Relaxed structures: LiC

A uniaxial stress strained LiC along [001]. Positive strain is tensile. The atoms and the rest of the lattice relaxed, so that the only stress is the imposed one.

LiC (Immm), relaxed in PBE (GPAW):
{"group": "Immm", "cell": {"a": 3.631, "b": 4.846, "c": 5.385}, "sites": [["C", "4g", 0, 0.1299, 0], ["Li", "4j", 0, 0.5, 0.2384]]}

LiC (Immm), -1.5% uniaxial strain along [001], relaxed in PBE (GPAW):
{"group": "Immm", "cell": {"a": 3.642, "b": 4.852, "c": 5.305}, "sites": [["C", "4g", 0, 0.1297, 0], ["Li", "4j", 0, 0.5, 0.2389]]}

LiC (Immm), +1.5% uniaxial strain along [001], relaxed in PBE (GPAW):
{"group": "Immm", "cell": {"a": 3.62, "b": 4.84, "c": 5.466}, "sites": [["C", "4g", 0, 0.13, 0], ["Li", "4j", 0, 0.5, 0.2378]]}

LiC (Immm), +3% uniaxial strain along [001], relaxed in PBE (GPAW):
{"group": "Immm", "cell": {"a": 3.61, "b": 4.834, "c": 5.547}, "sites": [["C", "4g", 0, 0.1302, 0], ["Li", "4j", 0, 0.5, 0.2373]]}

LiC (Immm), +3% uniaxial strain along [001], other dimensions held, relaxed in PBE (GPAW):
{"group": "Immm", "cell": {"a": 3.631, "b": 4.846, "c": 5.547}, "sites": [["C", "4g", 0, 0.1299, 0], ["Li", "4j", 0, 0.5, 0.2373]]}
